Relaxed structures: Ni

Films of Ni with (0001) faces were cut to different thicknesses. Each has the bulk's composition, and bare surfaces. The in-plane lattice was held at the bulk's, and all atoms relaxed.

The (0001) surface of Ni (P63/mmc), 4.1 Å film, spin-polarized, relaxed in PBE (VASP):
2
Lattice="2.482 0 0 -1.241 2.1495 0 0 0 15.0436" pbc="T T F"
Ni 0 1.433 6.532
Ni 1.241 0.716 8.512

The (0001) surface of Ni (P63/mmc), 8.2 Å film, spin-polarized, relaxed in PBE (VASP):
4
Lattice="2.482 0 0 -1.241 2.1495 0 0 0 19.1307" pbc="T T F"
Ni 0 1.433 6.529
Ni 1.241 0.716 8.543
Ni 0 1.433 10.588
Ni 1.241 0.716 12.602

The (0001) surface of Ni (P63/mmc), 12.3 Å film, spin-polarized, relaxed in PBE (VASP):
6
Lattice="2.482 0 0 -1.241 2.1495 0 0 0 23.2178" pbc="T T F"
Ni 0 1.433 6.531
Ni 1.241 0.716 8.542
Ni 0 1.433 10.585
Ni 1.241 0.716 12.633
Ni 0 1.433 14.675
Ni 1.241 0.716 16.687

The (0001) surface of Ni (P63/mmc), 16.3 Å film, spin-polarized, relaxed in PBE (VASP):
8
Lattice="2.482 0 0 -1.241 2.1495 0 0 0 27.3049" pbc="T T F"
Ni 0 1.433 6.528
Ni 1.241 0.716 8.539
Ni 0 1.433 10.585
Ni 1.241 0.716 12.631
Ni 0 1.433 14.674
Ni 1.241 0.716 16.72
Ni 0 1.433 18.765
Ni 1.241 0.716 20.777
